Relaxed structures: InAlSb2

Hydrostatic pressure was applied to InAlSb2. The atoms and the lattice relaxed at each pressure.

InAlSb2 (P-4m2), relaxed in WC (Quantum ESPRESSO):
{"group": "P-4m2", "cell": {"a": 4.478, "c": 6.324}, "sites": [["Al", "1a", 0, 0, 0], ["In", "1c", 0.5, 0.5, 0.5], ["Sb", "2g", 0, 0.5, 0.2335]]}

InAlSb2 (P-4m2), relaxed in r2SCAN+D3(BJ) (GPAW):
{"group": "P-4m2", "cell": {"a": 4.466, "c": 6.316}, "sites": [["Al", "1a", 0, 0, 0], ["In", "1c", 0.5, 0.5, 0.5], ["Sb", "2g", 0, 0.5, 0.2333]]}

InAlSb2 (P-4m2), at 2 GPa, relaxed in r2SCAN (VASP):
{"group": "P-4m2", "cell": {"a": 4.445, "c": 6.287}, "sites": [["Al", "1a", 0, 0, 0], ["In", "1c", 0.5, 0.5, 0.5], ["Sb", "2g", 0, 0.5, 0.233]]}

InAlSb2 (P-4m2), at 2 GPa, relaxed in PBEsol (VASP):
{"group": "P-4m2", "cell": {"a": 4.43, "c": 6.248}, "sites": [["Al", "1a", 0, 0, 0], ["In", "1c", 0.5, 0.5, 0.5], ["Sb", "2g", 0, 0.5, 0.2335]]}

InAlSb2 (P-4m2), at 2 GPa, relaxed in r2SCAN+D3(BJ) (GPAW):
{"group": "P-4m2", "cell": {"a": 4.414, "c": 6.24}, "sites": [["Al", "1a", 0, 0, 0], ["In", "1c", 0.5, 0.5, 0.5], ["Sb", "2g", 0, 0.5, 0.2329]]}

InAlSb2 (P-4m2), at 4 GPa, relaxed in r2SCAN (VASP):
{"group": "P-4m2", "cell": {"a": 4.399, "c": 6.218}, "sites": [["Al", "1a", 0, 0, 0], ["In", "1c", 0.5, 0.5, 0.5], ["Sb", "2g", 0, 0.5, 0.2326]]}

InAlSb2 (P-4m2), at 4 GPa, relaxed in PBEsol (VASP):
{"group": "P-4m2", "cell": {"a": 4.383, "c": 6.177}, "sites": [["Al", "1a", 0, 0, 0], ["In", "1c", 0.5, 0.5, 0.5], ["Sb", "2g", 0, 0.5, 0.2332]]}

InAlSb2 (P-4m2), at 4 GPa, relaxed in r2SCAN+D3(BJ) (GPAW):
{"group": "P-4m2", "cell": {"a": 4.371, "c": 6.173}, "sites": [["Al", "1a", 0, 0, 0], ["In", "1c", 0.5, 0.5, 0.5], ["Sb", "2g", 0, 0.5, 0.2326]]}

InAlSb2 (P-4m2), at 8 GPa, relaxed in r2SCAN (VASP):
{"group": "P-4m2", "cell": {"a": 4.323, "c": 6.101}, "sites": [["Al", "1a", 0, 0, 0], ["In", "1c", 0.5, 0.5, 0.5], ["Sb", "2g", 0, 0.5, 0.2321]]}

InAlSb2 (P-4m2), at 8 GPa, relaxed in PBEsol (VASP):
{"group": "P-4m2", "cell": {"a": 4.308, "c": 6.057}, "sites": [["Al", "1a", 0, 0, 0], ["In", "1c", 0.5, 0.5, 0.5], ["Sb", "2g", 0, 0.5, 0.2326]]}

InAlSb2 (P-4m2), at 8 GPa, relaxed in WC (Quantum ESPRESSO):
{"group": "P-4m2", "cell": {"a": 4.305, "c": 6.048}, "sites": [["Al", "1a", 0, 0, 0], ["In", "1c", 0.5, 0.5, 0.5], ["Sb", "2g", 0, 0.5, 0.2321]]}

InAlSb2 (P-4m2), at 8 GPa, relaxed in r2SCAN+D3(BJ) (GPAW):
{"group": "P-4m2", "cell": {"a": 4.299, "c": 6.06}, "sites": [["Al", "1a", 0, 0, 0], ["In", "1c", 0.5, 0.5, 0.5], ["Sb", "2g", 0, 0.5, 0.232]]}
